Relaxed structures: FeCo2

Biaxial strain was applied to FeCo2 in the (10-10) plane. Positive strain is tensile. Indices refer to the conventional cell of the ordered crystal (R3m). On the cubic axes of the simpler crystal in which Fe and Co aren't told apart, (10-10) is of the type {211}. The atoms and the rest of the lattice relaxed, so that the only stress is the imposed one.

FeCo2 (R3m), -3% biaxial strain in the (10-10) plane, spin-polarized, relaxed in PBEsol (VASP):
{"group": "Cm", "cell": {"a": 7.649, "b": 4.422, "c": 4.448, "beta": 122.0}, "sites": [["Co", "2a", 0.1272, 0, 0.3756], ["Co", "2a", 0.4993, 0, 0.4972], ["Co", "4b", 0.3754, 0.2499, 0.8766], ["Fe", "2a", 0.1236, 0, 0.8718], ["Fe", "2a", 0.2491, 0.5, 0.2521]]}

FeCo2 (R3m), -1.5% biaxial strain in the (10-10) plane, spin-polarized, relaxed in PBEsol (VASP):
{"group": "Cm", "cell": {"a": 7.727, "b": 4.491, "c": 4.483, "beta": 123.39}, "sites": [["Co", "2a", 0.1262, 0, 0.375], ["Co", "2a", 0.4996, 0, 0.4994], ["Co", "4b", 0.3754, 0.25, 0.8755], ["Fe", "2a", 0.1245, 0, 0.8734], ["Fe", "2a", 0.2489, 0.5, 0.2512]]}

FeCo2 (R3m), +1.5% biaxial strain in the (10-10) plane, spin-polarized, relaxed in PBEsol (VASP):
{"group": "Cm", "cell": {"a": 7.809, "b": 4.627, "c": 4.559, "beta": 125.1}, "sites": [["Co", "2a", 0.0019, 0.5, 0.5061], ["Co", "2a", 0.3751, 0.5, 0.124], ["Co", "4b", 0.1242, 0.2498, 0.1223], ["Fe", "2a", 0.2507, 0, 0.752], ["Fe", "2a", 0.374, 0.5, 0.6234]]}

FeCo2 (R3m), +3% biaxial strain in the (10-10) plane, spin-polarized, relaxed in PBEsol (VASP):
{"group": "Cm", "cell": {"a": 7.728, "b": 4.696, "c": 4.601, "beta": 124.65}, "sites": [["Co", "2a", 0.0031, 0.5, 0.5111], ["Co", "2a", 0.3758, 0.5, 0.1248], ["Co", "4b", 0.1238, 0.2497, 0.1206], ["Fe", "2a", 0.2506, 0, 0.7507], ["Fe", "2a", 0.3729, 0.5, 0.6222]]}

FeCo2 (R3m), +3% biaxial strain in the (10-10) plane, other dimensions held, spin-polarized, relaxed in PBEsol (VASP):
{"group": "Cm", "cell": {"a": 7.896, "b": 4.696, "c": 4.611, "beta": 124.81}, "sites": [["Co", "2a", 0.0035, 0.5, 0.5114], ["Co", "2a", 0.3753, 0.5, 0.1235], ["Co", "4b", 0.1236, 0.2494, 0.1209], ["Fe", "2a", 0.2507, 0, 0.7513], ["Fe", "2a", 0.3732, 0.5, 0.6219]]}
